Relaxed structures: CsHS

Biaxial strain was applied to CsHS in the (010) plane. Positive strain is tensile. The atoms and the rest of the lattice relaxed, so that the only stress is the imposed one.

CsHS (P21/m), -1% biaxial strain in the (010) plane, relaxed in r2SCAN:
{"group": "P2_1/m", "cell": {"a": 4.831, "b": 5.44, "c": 7.192, "beta": 102.25}, "sites": [["Cs", "2e", 0.2195, 0.25, 0.2605], ["H", "2e", 0.4811, 0.75, 0.0997], ["S", "2e", 0.2803, 0.25, 0.7642]]}

CsHS (P21/m), -1% biaxial strain in the (010) plane, relaxed in PBEsol:
{"group": "P2_1/m", "cell": {"a": 4.8, "b": 5.283, "c": 7.06, "beta": 102.5}, "sites": [["Cs", "2e", 0.2185, 0.25, 0.2622], ["H", "2e", 0.4792, 0.75, 0.0885], ["S", "2e", 0.2831, 0.25, 0.7665]]}

CsHS (P21/m), -0.5% biaxial strain in the (010) plane, relaxed in r2SCAN:
{"group": "P2_1/m", "cell": {"a": 4.855, "b": 5.416, "c": 7.229, "beta": 102.25}, "sites": [["Cs", "2e", 0.2208, 0.25, 0.2608], ["H", "2e", 0.4847, 0.75, 0.0996], ["S", "2e", 0.2792, 0.25, 0.764]]}

CsHS (P21/m), -0.5% biaxial strain in the (010) plane, relaxed in PBEsol:
{"group": "P2_1/m", "cell": {"a": 4.825, "b": 5.26, "c": 7.096, "beta": 102.5}, "sites": [["Cs", "2e", 0.2193, 0.25, 0.2625], ["H", "2e", 0.4823, 0.75, 0.0882], ["S", "2e", 0.2825, 0.25, 0.7665]]}

CsHS (P21/m), +0.5% biaxial strain in the (010) plane, relaxed in r2SCAN:
{"group": "P2_1/m", "cell": {"a": 4.904, "b": 5.37, "c": 7.301, "beta": 102.25}, "sites": [["Cs", "2e", 0.2231, 0.25, 0.2614], ["H", "2e", 0.4916, 0.75, 0.0994], ["S", "2e", 0.2771, 0.25, 0.7635]]}

CsHS (P21/m), +0.5% biaxial strain in the (010) plane, relaxed in PBEsol:
{"group": "P2_1/m", "cell": {"a": 4.873, "b": 5.217, "c": 7.167, "beta": 102.5}, "sites": [["Cs", "2e", 0.2212, 0.25, 0.2631], ["H", "2e", 0.4885, 0.75, 0.0882], ["S", "2e", 0.281, 0.25, 0.7661]]}

CsHS (P21/m), +1% biaxial strain in the (010) plane, relaxed in r2SCAN:
{"group": "P2_1/m", "cell": {"a": 4.928, "b": 5.347, "c": 7.338, "beta": 102.25}, "sites": [["Cs", "2e", 0.2237, 0.25, 0.2616], ["H", "2e", 0.4946, 0.75, 0.0991], ["S", "2e", 0.2766, 0.25, 0.7633]]}

CsHS (P21/m), +1% biaxial strain in the (010) plane, relaxed in PBEsol:
{"group": "P2_1/m", "cell": {"a": 4.897, "b": 5.195, "c": 7.203, "beta": 102.5}, "sites": [["Cs", "2e", 0.2216, 0.25, 0.2633], ["H", "2e", 0.4915, 0.75, 0.088], ["S", "2e", 0.2806, 0.25, 0.7658]]}

CsHS (P21/m), +1% biaxial strain in the (010) plane, other dimensions held, relaxed in r2SCAN:
{"group": "P2_1/m", "cell": {"a": 4.928, "b": 5.392, "c": 7.338, "beta": 102.25}, "sites": [["Cs", "2e", 0.224, 0.25, 0.2611], ["H", "2e", 0.4943, 0.75, 0.1009], ["S", "2e", 0.2755, 0.25, 0.7627]]}

CsHS (P21/m), +1% biaxial strain in the (010) plane, other dimensions held, relaxed in PBEsol:
{"group": "P2_1/m", "cell": {"a": 4.897, "b": 5.237, "c": 7.203, "beta": 102.5}, "sites": [["Cs", "2e", 0.222, 0.25, 0.2626], ["H", "2e", 0.4914, 0.75, 0.0899], ["S", "2e", 0.2793, 0.25, 0.765]]}
